Relaxed structures: Al2NP

The amount of Se in Al2NP was varied, by putting it in place of one P atom in cells of 36 and 16 atoms. In each cell the atoms and the lattice relaxed.

Se substituting for P in Al2NP (P3m1), 11.1% Se, relaxed in PBEsol (Quantum ESPRESSO):
{"group": "R3m", "cell": {"a": 10.411, "c": 17.404}, "sites": [["Al", "3a", 0, 0, 0.143], ["Al", "3a", 0, 0, 0.488], ["Al", "3a", 0, 0, 0.8217], ["Al", "9b", 0.2172, 0.4344, 0.0185], ["Al", "9b", 0.2208, 0.1104, 0.6849], ["Al", "9b", 0.2209, 0.4418, 0.6829], ["Al", "18c", 0.001, 0.3341, 0.4867], ["N", "9b", 0.2211, 0.1106, 0.4596], ["N", "9b", 0.2216, 0.1108, 0.7939], ["N", "9b", 0.2221, 0.4443, 0.7924], ["P", "3a", 0, 0, 0.6241], ["P", "3a", 0, 0, 0.9591], ["P", "18c", 0.0024, 0.3339, 0.29], ["Se", "3a", 0, 0, 0.2878]]}

Se substituting for P in Al2NP (P3m1), 25% Se, relaxed in PBEsol (Quantum ESPRESSO):
16
Lattice="-1.7302 5.8611 -3.0034 1.7359 5.8611 3.0001 6.928 0.0034 0.0025" pbc="T T T"
Al 1.833 5.526 -1.058
N 1.729 3.647 -0.998
N 5.209 3.639 -0.998
Al 5.097 5.527 -1.046
N 1.737 9.491 -1.003
N 5.204 9.5 -1.012
P 0.022 0.758 -0.013
P 3.436 0.783 -0.008
Al 0.01 3.157 -0.005
Al 3.462 3.167 0.003
P 3.461 6.644 0.028
Se 6.929 6.63 0.002
Al 3.464 9.028 0
Al 0.012 9.153 -0.007
Al 3.476 5.53 1.995
Al 6.92 5.527 2.113
